Relaxed structures: B3AlP3As

In B3AlP3As, every P atom was replaced by N or Sb. Each began in the structure of B3AlP3As, and the atoms and the lattice relaxed within its symmetry.

B3AlP3As (Pmm2), relaxed in r2SCAN+rVV10 (VASP):
{"group": "Pmm2", "cell": {"a": 3.36, "b": 3.375, "c": 9.904}, "sites": [["Al", "1d", 0.5, 0.5, 0.2427], ["As", "1b", 0, 0.5, 0.4093], ["B", "1a", 0, 0, 0.5299], ["B", "1a", 0, 0, 0.9756], ["B", "1d", 0.5, 0.5, 0.752], ["P", "1b", 0, 0.5, 0.8639], ["P", "1c", 0.5, 0, 0.0865], ["P", "1c", 0.5, 0, 0.6401]]}

B3AlP3As (Pmm2), relaxed in SCAN+rVV10 (VASP):
{"group": "Pmm2", "cell": {"a": 3.353, "b": 3.37, "c": 9.894}, "sites": [["Al", "1d", 0.5, 0.5, 0.2427], ["As", "1b", 0, 0.5, 0.4094], ["B", "1a", 0, 0, 0.53], ["B", "1a", 0, 0, 0.9755], ["B", "1d", 0.5, 0.5, 0.752], ["P", "1b", 0, 0.5, 0.8639], ["P", "1c", 0.5, 0, 0.0865], ["P", "1c", 0.5, 0, 0.6401]]}

B3AlN3As (Pmm2), relaxed in r2SCAN (VASP):
{"group": "Pmm2", "cell": {"a": 2.578, "b": 2.723, "c": 11.563}, "sites": [["Al", "1d", 0.5, 0.5, 0.1221], ["As", "1b", 0, 0.5, 0.4803], ["B", "1a", 0, 0, 0.6269], ["B", "1a", 0, 0, 0.9351], ["B", "1d", 0.5, 0.5, 0.78], ["N", "1b", 0, 0.5, 0.8521], ["N", "1c", 0.5, 0, 0.0064], ["N", "1c", 0.5, 0, 0.6971]]}

B3AlN3As (Pmm2), relaxed in PBEsol (VASP):
{"group": "Pmm2", "cell": {"a": 2.576, "b": 2.708, "c": 11.339}, "sites": [["Al", "1d", 0.5, 0.5, 0.1287], ["As", "1b", 0, 0.5, 0.4733], ["B", "1a", 0, 0, 0.6238], ["B", "1a", 0, 0, 0.937], ["B", "1d", 0.5, 0.5, 0.7792], ["N", "1b", 0, 0.5, 0.853], ["N", "1c", 0.5, 0, 0.0098], ["N", "1c", 0.5, 0, 0.6953]]}

B3AlN3As (Pmm2), relaxed in SCAN+rVV10 (VASP):
{"group": "Pmm2", "cell": {"a": 2.572, "b": 2.709, "c": 11.401}, "sites": [["Al", "1d", 0.5, 0.5, 0.1264], ["As", "1b", 0, 0.5, 0.4755], ["B", "1a", 0, 0, 0.6247], ["B", "1a", 0, 0, 0.9366], ["B", "1d", 0.5, 0.5, 0.7797], ["N", "1b", 0, 0.5, 0.8526], ["N", "1c", 0.5, 0, 0.0088], ["N", "1c", 0.5, 0, 0.6957]]}

B3AlSb3As (Pmm2), relaxed in PBEsol (VASP):
{"group": "Pmm2", "cell": {"a": 3.746, "b": 3.772, "c": 10.889}, "sites": [["Al", "1d", 0.5, 0.5, 0.7347], ["As", "1c", 0.5, 0, 0.5953], ["B", "1a", 0, 0, 0.0165], ["B", "1a", 0, 0, 0.4919], ["B", "1d", 0.5, 0.5, 0.2541], ["Sb", "1b", 0, 0.5, 0.3732], ["Sb", "1b", 0, 0.5, 0.8986], ["Sb", "1c", 0.5, 0, 0.1356]]}

B3AlSb3As (Pmm2), relaxed in r2SCAN+rVV10 (VASP):
{"group": "Pmm2", "cell": {"a": 3.762, "b": 3.778, "c": 10.893}, "sites": [["Al", "1d", 0.5, 0.5, 0.735], ["As", "1c", 0.5, 0, 0.597], ["B", "1a", 0, 0, 0.0161], ["B", "1a", 0, 0, 0.4923], ["B", "1d", 0.5, 0.5, 0.2542], ["Sb", "1b", 0, 0.5, 0.3733], ["Sb", "1b", 0, 0.5, 0.8971], ["Sb", "1c", 0.5, 0, 0.1351]]}

B3AlSb3As (Pmm2), relaxed in SCAN+rVV10 (VASP):
{"group": "Pmm2", "cell": {"a": 3.756, "b": 3.778, "c": 10.896}, "sites": [["Al", "1d", 0.5, 0.5, 0.735], ["As", "1c", 0.5, 0, 0.5971], ["B", "1a", 0, 0, 0.0156], ["B", "1a", 0, 0, 0.4929], ["B", "1d", 0.5, 0.5, 0.254], ["Sb", "1b", 0, 0.5, 0.3736], ["Sb", "1b", 0, 0.5, 0.8969], ["Sb", "1c", 0.5, 0, 0.1349]]}
